Relaxed structures: Cd4S2SeTe

Biaxial strain was applied to Cd4S2SeTe in the (0001) plane. Positive strain is tensile. Indices refer to the conventional cell of the ordered crystal (R3m). The atoms and the rest of the lattice relaxed, so that the only stress is the imposed one.

Cd4S2SeTe (R3m), -2% biaxial strain in the (0001) plane, relaxed in PBEsol (VASP):
{"group": "R3m", "cell": {"a": 4.195, "c": 42.882}, "sites": [["Cd", "3a", 0, 0, 0.0002], ["Cd", "3a", 0, 0, 0.2567], ["Cd", "3a", 0, 0, 0.4951], ["Cd", "3a", 0, 0, 0.751], ["S", "3a", 0, 0, 0.315], ["S", "3a", 0, 0, 0.8098], ["Se", "3a", 0, 0, 0.0616], ["Te", "3a", 0, 0, 0.5604]]}

Cd4S2SeTe (R3m), -1% biaxial strain in the (0001) plane, relaxed in PBEsol (VASP):
{"group": "R3m", "cell": {"a": 4.238, "c": 42.497}, "sites": [["Cd", "3a", 0, 0, 0.2564], ["Cd", "3a", 0, 0, 0.4948], ["Cd", "3a", 0, 0, 0.7507], ["Cd", "3a", 0, 0, 0.9999], ["S", "3a", 0, 0, 0.3154], ["S", "3a", 0, 0, 0.8101], ["Se", "3a", 0, 0, 0.0619], ["Te", "3a", 0, 0, 0.5608]]}

Cd4S2SeTe (R3m), +1% biaxial strain in the (0001) plane, relaxed in PBEsol (VASP):
{"group": "R3m", "cell": {"a": 4.324, "c": 41.746}, "sites": [["Cd", "3a", 0, 0, 0.2558], ["Cd", "3a", 0, 0, 0.4942], ["Cd", "3a", 0, 0, 0.75], ["Cd", "3a", 0, 0, 0.9993], ["S", "3a", 0, 0, 0.316], ["S", "3a", 0, 0, 0.8107], ["Se", "3a", 0, 0, 0.0626], ["Te", "3a", 0, 0, 0.5615]]}

Cd4S2SeTe (R3m), +2% biaxial strain in the (0001) plane, relaxed in PBEsol (VASP):
{"group": "R3m", "cell": {"a": 4.366, "c": 41.39}, "sites": [["Cd", "3a", 0, 0, 0.001], ["Cd", "3a", 0, 0, 0.2503], ["Cd", "3a", 0, 0, 0.5061], ["Cd", "3a", 0, 0, 0.7446], ["S", "3a", 0, 0, 0.1891], ["S", "3a", 0, 0, 0.6837], ["Se", "3a", 0, 0, 0.9371], ["Te", "3a", 0, 0, 0.4382]]}

Cd4S2SeTe (R3m), +2% biaxial strain in the (0001) plane, other dimensions held, relaxed in PBEsol (VASP):
{"group": "R3m", "cell": {"a": 4.366, "c": 42.105}, "sites": [["Cd", "3a", 0, 0, 0.0006], ["Cd", "3a", 0, 0, 0.25], ["Cd", "3a", 0, 0, 0.5057], ["Cd", "3a", 0, 0, 0.7444], ["S", "3a", 0, 0, 0.1894], ["S", "3a", 0, 0, 0.6842], ["Se", "3a", 0, 0, 0.9374], ["Te", "3a", 0, 0, 0.4384]]}
